Computed properties of TaZr2NbSi4 (Pmmm)

This crystal was derived from TiZr2NbSi4 (Pmm2; itself made from TiSi by substitution) by replacing Ti by Ta.

Method
Our DFT code relaxed the cell in PBE, with our DFT code's soft PAW datasets, plane waves to 420 eV, Gaussian smearing of 0.1 eV. A copy was also relaxed with the machine-learned potential PET-MAD-S 1.6.

Computing times, on virtual CPUs of a shared Intel Xeon (Granite Rapids) server
Method | k-points | One run
PBE (our DFT code) | 10×5×8 | 91 s on 1 CPU
r2SCAN (VASP) | 10×5×8 | not given
PET-MAD-S 1.6 | n/a | under 1 s on 1 CPU
One run is the wall time to compute the 8-atom cell from scratch, at fixed geometry with those k-points, plus any analysis of its bands, orbitals and charges, which differs between methods.

A machine-learned potential finds that this structure, once disturbed, distorts and gains at least 133 meV per atom. The density of states is a broadened average over interpolated bands, and can be 20% or more from the value at the Fermi level itself.

Properties
Property | PBE | PET-MAD-S 1.6
Formation energy (eV/atom) | −0.404 | −0.379
Volume per atom (Å³) | 16.93 | 17.04
Bulk modulus (GPa) | 141 | n/a
Density of states at E_F (states/eV per atom) | 0.48 | n/a
Shear modulus (GPa) | 64 | n/a

It has no band gap in PBE.

Stability
At 0 K, PET-MAD-S 1.6 finds it unstable, with imaginary vibration at the zone centre (down to 102i cm⁻¹).

Structure
The crystal is orthorhombic (Pmmm). Its primitive cell in POSCAR format:
TaZr2NbSi4
1.0
3.7393 0 0
0 7.6385 0
0 0 4.7412
Si Ta Zr Nb
4 1 2 1
Direct
0 0.7403 0.5508
0 0.2597 0.5508
0.5 0.2591 0.0508
0.5 0.7409 0.0508
0.5 0.5 0.5508
0.5 0 0.5508
0 0 0.0508
0 0.5 0.0508